Sr3Sn2GeF18 (R32)

This crystal was built from SrSnF6 (P312) by replacing 33.3% of the Sn by Ge in an ordered pattern.

How was it computed?
Structure relaxed by HSE06 in the program VASP. Relaxed separately: r2SCAN (VASP) and the machine-learned potential SevenNet-l3i5+D3(BJ).

Computing times, on virtual CPUs of a shared Intel Xeon server
Method | k-points | One run
HSE06 (VASP) | 2×2×2 | 5.6 min on 16 CPUs
r2SCAN (VASP) | 3×3×3 | 4.7 min on 6 CPUs
LAK (VASP) | 3×3×3 | 7.6 min on 4 CPUs
RS-DDH (VASP) | 2×2×2 | 3.8 min on 16 CPUs
SevenNet-l3i5+D3(BJ) | n/a | 1.1 s on 1 CPU
One run is the wall time to compute the 24-atom cell from scratch, at fixed geometry with those k-points, plus any analysis of its bands, orbitals and charges, which differs between methods. One run of RS-DDH (VASP) leaves out the run for its permittivity. Semilocal runs correct the energies, forces and stresses of HSE06 (VASP) for a coarse k-mesh, and a single run's time leaves them out.

The HSE06 k-mesh is coarse, which can put its gap about 0.05 eV off.

Where are the atoms?
data_Sr3Sn2GeF18
_symmetry_space_group_name_H-M 'R32'
_symmetry_Int_Tables_number 155
_cell_length_a 9.479
_cell_length_b 9.479
_cell_length_c 15.622
_cell_angle_alpha 90
_cell_angle_beta 90
_cell_angle_gamma 120
loop_
_atom_site_label
_atom_site_fract_x
_atom_site_fract_y
_atom_site_fract_z
F1 0.0944 0.1781 0.0681
F2 0.1256 0.1946 0.4082
F3 0.1906 0.0764 0.2599
Sr1 0 0.6424 0.5
Ge1 0 0 0
Sn1 0 0 0.3367

What does the calculation predict?
Property | Method and value
Band gap (eV) | HSE06 gives 7.90, r2SCAN gives 6.49
Formation energy (eV/atom) | HSE06 gives −3.195, r2SCAN gives −3.312, SevenNet-l3i5+D3(BJ) gives −3.134
Volume per atom (Å³) | HSE06 gives 16.88, r2SCAN gives 16.22, SevenNet-l3i5+D3(BJ) gives 16.62
Bulk modulus (GPa) | SevenNet-l3i5+D3(BJ) gives 29
Harmonic-mean electron mass (m_e) | r2SCAN gives 0.721

In HSE06 the gap is nearly direct in this ordered cell; the valence edge is mainly F p; the conduction edge is mainly Sn s and F p. The hybrid RS-DDH in the program VASP disagrees on the band gap, giving 11.13 eV.

What is known of its stability?
At 0 K, SevenNet-l3i5+D3(BJ) finds a vibration that is very soft or unstable.